Relaxed structures: Ir8Ni3

Hydrostatic pressure was applied to Ir8Ni3. The atoms and the lattice relaxed at each pressure.

Ir8Ni3 (C2/m), relaxed in SOGGA11 (VASP):
{"group": "C2/m", "cell": {"a": 8.498, "b": 3.774, "c": 9.68, "beta": 104.72}, "sites": [["Ir", "4i", 0.0463, 0.5, 0.8193], ["Ir", "4i", 0.1374, 0.5, 0.4568], ["Ir", "4i", 0.1812, 0, 0.2736], ["Ir", "4i", 0.227, 0.5, 0.0924], ["Ni", "2a", 0, 0, 0], ["Ni", "4i", 0.0889, 0, 0.6361]]}

Ir8Ni3 (C2/m), at 2.5 GPa, relaxed in r2SCAN (VASP):
{"group": "C2/m", "cell": {"a": 8.428, "b": 3.729, "c": 9.599, "beta": 104.61}, "sites": [["Ir", "4i", 0.0464, 0.5, 0.8194], ["Ir", "4i", 0.1365, 0.5, 0.4578], ["Ir", "4i", 0.1813, 0, 0.274], ["Ir", "4i", 0.2266, 0.5, 0.0923], ["Ni", "2a", 0, 0, 0], ["Ni", "4i", 0.0886, 0, 0.6356]]}

Ir8Ni3 (C2/m), at 2.5 GPa, relaxed in PBEsol (Quantum ESPRESSO):
{"group": "C2/m", "cell": {"a": 8.381, "b": 3.711, "c": 9.542, "beta": 104.64}, "sites": [["Ir", "4i", 0.0463, 0.5, 0.8193], ["Ir", "4i", 0.1365, 0.5, 0.4575], ["Ir", "4i", 0.1812, 0, 0.2739], ["Ir", "4i", 0.2268, 0.5, 0.0923], ["Ni", "2a", 0, 0, 0], ["Ni", "4i", 0.0888, 0, 0.6357]]}

Ir8Ni3 (C2/m), at 2.5 GPa, relaxed in SOGGA11 (VASP):
{"group": "C2/m", "cell": {"a": 8.477, "b": 3.764, "c": 9.655, "beta": 104.71}, "sites": [["Ir", "4i", 0.0463, 0.5, 0.8192], ["Ir", "4i", 0.1373, 0.5, 0.4568], ["Ir", "4i", 0.1812, 0, 0.2736], ["Ir", "4i", 0.227, 0.5, 0.0923], ["Ni", "2a", 0, 0, 0], ["Ni", "4i", 0.0889, 0, 0.636]]}

Ir8Ni3 (C2/m), at 5 GPa, relaxed in r2SCAN (VASP):
{"group": "C2/m", "cell": {"a": 8.409, "b": 3.72, "c": 9.576, "beta": 104.61}, "sites": [["Ir", "4i", 0.0464, 0.5, 0.8194], ["Ir", "4i", 0.1364, 0.5, 0.4578], ["Ir", "4i", 0.1813, 0, 0.274], ["Ir", "4i", 0.2266, 0.5, 0.0923], ["Ni", "2a", 0, 0, 0], ["Ni", "4i", 0.0886, 0, 0.6355]]}

Ir8Ni3 (C2/m), at 5 GPa, relaxed in PBEsol (Quantum ESPRESSO):
{"group": "C2/m", "cell": {"a": 8.363, "b": 3.702, "c": 9.521, "beta": 104.64}, "sites": [["Ir", "4i", 0.0463, 0.5, 0.8192], ["Ir", "4i", 0.1365, 0.5, 0.4575], ["Ir", "4i", 0.1812, 0, 0.2739], ["Ir", "4i", 0.2268, 0.5, 0.0923], ["Ni", "2a", 0, 0, 0], ["Ni", "4i", 0.0888, 0, 0.6357]]}

Ir8Ni3 (C2/m), at 5 GPa, relaxed in SOGGA11 (VASP):
{"group": "C2/m", "cell": {"a": 8.456, "b": 3.754, "c": 9.631, "beta": 104.71}, "sites": [["Ir", "4i", 0.0463, 0.5, 0.8192], ["Ir", "4i", 0.1372, 0.5, 0.4569], ["Ir", "4i", 0.1812, 0, 0.2736], ["Ir", "4i", 0.2269, 0.5, 0.0923], ["Ni", "2a", 0, 0, 0], ["Ni", "4i", 0.0889, 0, 0.636]]}

Ir8Ni3 (C2/m), at 7.5 GPa, relaxed in r2SCAN (VASP):
{"group": "C2/m", "cell": {"a": 8.391, "b": 3.711, "c": 9.554, "beta": 104.61}, "sites": [["Ir", "4i", 0.0464, 0.5, 0.8193], ["Ir", "4i", 0.1363, 0.5, 0.4578], ["Ir", "4i", 0.1813, 0, 0.274], ["Ir", "4i", 0.2266, 0.5, 0.0922], ["Ni", "2a", 0, 0, 0], ["Ni", "4i", 0.0886, 0, 0.6355]]}

Ir8Ni3 (C2/m), at 7.5 GPa, relaxed in PBEsol (Quantum ESPRESSO):
{"group": "C2/m", "cell": {"a": 8.345, "b": 3.694, "c": 9.5, "beta": 104.64}, "sites": [["Ir", "4i", 0.0463, 0.5, 0.8192], ["Ir", "4i", 0.1364, 0.5, 0.4576], ["Ir", "4i", 0.1812, 0, 0.2739], ["Ir", "4i", 0.2267, 0.5, 0.0922], ["Ni", "2a", 0, 0, 0], ["Ni", "4i", 0.0888, 0, 0.6356]]}

Ir8Ni3 (C2/m), at 7.5 GPa, relaxed in SOGGA11 (VASP):
{"group": "C2/m", "cell": {"a": 8.437, "b": 3.744, "c": 9.608, "beta": 104.71}, "sites": [["Ir", "4i", 0.0463, 0.5, 0.8192], ["Ir", "4i", 0.1371, 0.5, 0.4569], ["Ir", "4i", 0.1812, 0, 0.2736], ["Ir", "4i", 0.2269, 0.5, 0.0923], ["Ni", "2a", 0, 0, 0], ["Ni", "4i", 0.0889, 0, 0.6359]]}
